Crystal record: C48H20I4 (P-1)

This crystal was built from C48H20Cl4 (P-1) by replacing Cl by I.

How was it computed?
Our DFT code relaxed the cell in rVV10, with our DFT code's soft PAW datasets, plane waves to 420 eV, Gaussian smearing of 0.02 eV. That geometry also served for the hybrid HSE06+D3(BJ) (VASP).

Computing times, on virtual CPUs of a shared AMD EPYC server
Method | k-points | One run
rVV10 (our DFT code) | 5×2×2 | 74 s on 2 CPUs
OFR2 (VASP) | 5×2×2 | not given
r2SCAN+D3(BJ) (GPAW) | 5×2×2 | not given
r2SCAN+D3(BJ) (VASP) | 5×2×2 | not given
DD-RSH-CAM (VASP) | 3×1×1 | not given
HSE06+D3(BJ) (VASP) | 4×1×1 | not given
One run is the wall time to compute the 72-atom cell from scratch, at fixed geometry with those k-points, plus any analysis of its bands, orbitals and charges, which differs between methods. One run of DD-RSH-CAM (VASP) leaves out the run for its permittivity. Semilocal runs correct the energies, forces and stresses of HSE06+D3(BJ) (VASP) for a coarse k-mesh, and a single run's time leaves them out.

An atom moved by 1.0 Å as the cell relaxed, so its bonds may not be those that it was built with. Spin-orbit coupling is left out of the properties listed below, though the crystal holds I. The formation energy's elemental references include diamond-cubic C and the I2 molecule. The HSE06+D3(BJ) k-mesh is coarse, which can put its gap about 0.05 eV off.

Where are the atoms?
The crystal is triclinic (P-1). Its primitive cell in extended XYZ format, in Å:
72
Lattice="4.0843 0.0306 -0.1349 1.8925 14.4186 0.5575 0.6013 6.5833 14.5344" pbc="T T T"
H 3.539 18.641 10.813
H 3.04 2.392 4.143
H 2.349 5.188 8.11
H 4.229 15.845 6.847
H 2.811 7.839 12.261
H 3.767 13.194 2.695
H 4.283 5.082 7.486
H 2.295 15.951 7.471
H 1.037 3.883 5.634
H 5.541 17.15 9.323
H 4.351 7.417 3.131
H 2.227 13.615 11.826
H 2.427 7.702 2.791
H 4.151 13.331 12.166
H 1.4 8.743 0.836
H 5.178 12.289 14.121
H 5.093 11.244 0.666
H 1.485 9.788 14.29
H 1.81 12.608 2.658
H 4.768 8.424 12.299
C 2.263 5.967 11.395
C 4.315 15.065 3.562
C 2.109 5.207 10.224
C 4.469 15.826 4.733
C 2.522 5.752 9.021
C 4.056 15.28 5.936
C 3.063 7.06 8.925
C 3.515 13.972 6.032
C 3.166 7.843 10.121
C 3.412 13.19 4.836
C 2.776 7.25 11.351
C 3.802 13.782 3.606
C 3.377 7.667 7.65
C 3.201 13.365 7.307
C 3.733 6.915 6.466
C 2.845 14.118 8.491
C 4.224 5.582 6.524
C 2.354 15.45 8.432
C 0.634 4.892 5.546
C 5.944 16.14 9.411
C 0.665 5.573 4.316
C 5.913 15.459 10.64
C 4.264 6.892 4.074
C 2.314 14.141 10.883
C 3.725 7.572 5.193
C 2.853 13.46 9.763
C 3.276 8.946 5.095
C 3.302 12.087 9.862
C 3.269 9.721 6.276
C 3.309 11.312 8.681
C 3.349 9.078 7.564
C 3.229 11.955 7.393
C 3.192 11.158 6.191
C 3.386 9.874 8.766
C 3.073 11.784 4.931
C 3.505 9.248 10.026
C 2.666 10.978 3.8
C 3.912 10.055 11.157
C 2.812 9.553 3.864
C 3.766 11.479 11.093
C 2.365 8.785 2.754
C 4.213 12.248 12.203
C 1.762 9.367 1.653
C 4.816 11.666 13.303
C 1.562 10.758 1.623
C 5.016 10.275 13.334
C 2.017 11.541 2.67
C 4.561 9.491 12.287
I 3.483 19.597 13.803
I 3.095 1.436 1.154
I 1.513 4.636 2.614
I 5.065 16.396 12.343

What does the calculation predict?
Band gap (eV): rVV10 gives 2.03, HSE06+D3(BJ) gives 2.71
Formation energy (eV/atom): rVV10 gives −0.046
Volume per atom (Å³): rVV10 gives 11.66
Bulk modulus (GPa): rVV10 gives 12

In rVV10 the valence edge is mainly C p; the conduction edge is mainly C p. The hybrid DD-RSH-CAM in the program VASP disagrees on the band gap, giving 3.39 eV. Local-orbital LDA in the program SIESTA has no result, as its relaxation didn't settle in 14 steps.

What is known of its stability?
At 0 K, rVV10 finds no imaginary vibration at the zone centre.